Relaxed structures: InSbTe2

Hydrostatic pressure was applied to InSbTe2. The atoms and the lattice relaxed at each pressure.

InSbTe2 (C2/m), unstable to distortion according to a learned potential, relaxed in r2SCAN (VASP):
{"group": "C2/m", "cell": {"a": 18.756, "b": 4.281, "c": 7.541, "beta": 92.88}, "sites": [["In", "2a", 0, 0, 0], ["In", "2d", 0, 0.5, 0.5], ["Sb", "4i", 0.2435, 0, 0.3665], ["Te", "4i", 0.0842, 0.5, 0.8321], ["Te", "4i", 0.0915, 0, 0.3453]]}

InSbTe2 (C2/m), unstable to distortion according to a learned potential, relaxed in MS-PBEl (VASP):
{"group": "C2/m", "cell": {"a": 18.583, "b": 4.297, "c": 7.597, "beta": 90.37}, "sites": [["In", "2a", 0, 0, 0], ["In", "2d", 0, 0.5, 0.5], ["Sb", "4i", 0.2463, 0, 0.3675], ["Te", "4i", 0.0845, 0.5, 0.8242], ["Te", "4i", 0.0918, 0, 0.3401]]}

InSbTe2 (C2/m), at 1 GPa, relaxed in r2SCAN (VASP):
{"group": "C2/m", "cell": {"a": 18.551, "b": 4.245, "c": 7.4, "beta": 92.79}, "sites": [["In", "2a", 0, 0, 0], ["In", "2d", 0, 0.5, 0.5], ["Sb", "4i", 0.2448, 0, 0.3629], ["Te", "4i", 0.0871, 0.5, 0.835], ["Te", "4i", 0.0914, 0, 0.3452]]}

InSbTe2 (C2/m), at 1 GPa, relaxed in PBEsol (VASP):
{"group": "C2/m", "cell": {"a": 18.279, "b": 4.209, "c": 7.274, "beta": 90.13}, "sites": [["In", "2a", 0, 0, 0], ["In", "2d", 0, 0.5, 0.5], ["Sb", "4i", 0.2487, 0, 0.6407], ["Te", "4i", 0.0896, 0.5, 0.1716], ["Te", "4i", 0.0918, 0, 0.6623]]}

InSbTe2 (C2/m), at 1 GPa, relaxed in MS-PBEl (VASP):
{"group": "C2/m", "cell": {"a": 18.407, "b": 4.257, "c": 7.413, "beta": 90.11}, "sites": [["In", "2a", 0, 0, 0], ["In", "2d", 0, 0.5, 0.5], ["Sb", "4i", 0.2477, 0, 0.363], ["Te", "4i", 0.0876, 0.5, 0.8269], ["Te", "4i", 0.0917, 0, 0.3388]]}

InSbTe2 (C2/m), at 2 GPa, relaxed in r2SCAN (VASP):
{"group": "C2/m", "cell": {"a": 18.382, "b": 4.214, "c": 7.279, "beta": 93.14}, "sites": [["In", "2a", 0, 0, 0], ["In", "2d", 0, 0.5, 0.5], ["Sb", "4i", 0.2457, 0, 0.3597], ["Te", "4i", 0.0896, 0.5, 0.8392], ["Te", "4i", 0.0912, 0, 0.3467]]}

InSbTe2 (C2/m), at 2 GPa, relaxed in PBEsol (VASP):
{"group": "C2/m", "cell": {"a": 18.134, "b": 4.179, "c": 7.141, "beta": 91.3}, "sites": [["In", "2a", 0, 0, 0], ["In", "2d", 0, 0.5, 0.5], ["Sb", "4i", 0.2493, 0, 0.3559], ["Te", "4i", 0.0917, 0, 0.3426], ["Te", "4i", 0.0923, 0.5, 0.8368]]}

InSbTe2 (C2/m), at 2 GPa, relaxed in MS-PBEl (VASP):
{"group": "C2/m", "cell": {"a": 18.273, "b": 4.22, "c": 7.273, "beta": 90.66}, "sites": [["In", "2a", 0, 0, 0], ["In", "2d", 0, 0.5, 0.5], ["Sb", "4i", 0.2485, 0, 0.3594], ["Te", "4i", 0.0901, 0.5, 0.8317], ["Te", "4i", 0.0917, 0, 0.3404]]}

InSbTe2 (C2/m), at 4 GPa, relaxed in r2SCAN (VASP) (doubtful: two programs disagree under PBEsol):
{"group": "C2/m", "cell": {"a": 7.106, "b": 4.154, "c": 8.024, "beta": 90.6}, "sites": [["In", "2a", 0, 0, 0], ["Sb", "2c", 0, 0, 0.5], ["Te", "4i", 0.1624, 0.5, 0.2589]]}

InSbTe2 (C2/m), at 4 GPa, relaxed in PBEsol (VASP) (doubtful: two programs disagree under PBEsol):
{"group": "C2/m", "cell": {"a": 6.844, "b": 4.099, "c": 8.029, "beta": 90.89}, "sites": [["In", "2a", 0, 0, 0], ["Sb", "2c", 0, 0, 0.5], ["Te", "4i", 0.1567, 0.5, 0.2545]]}

InSbTe2 (C2/m), at 4 GPa, relaxed in MS-PBEl (VASP):
{"group": "C2/m", "cell": {"a": 6.957, "b": 4.12, "c": 8.031, "beta": 90.7}, "sites": [["In", "2a", 0, 0, 0], ["Sb", "2c", 0, 0, 0.5], ["Te", "4i", 0.1595, 0.5, 0.256]]}
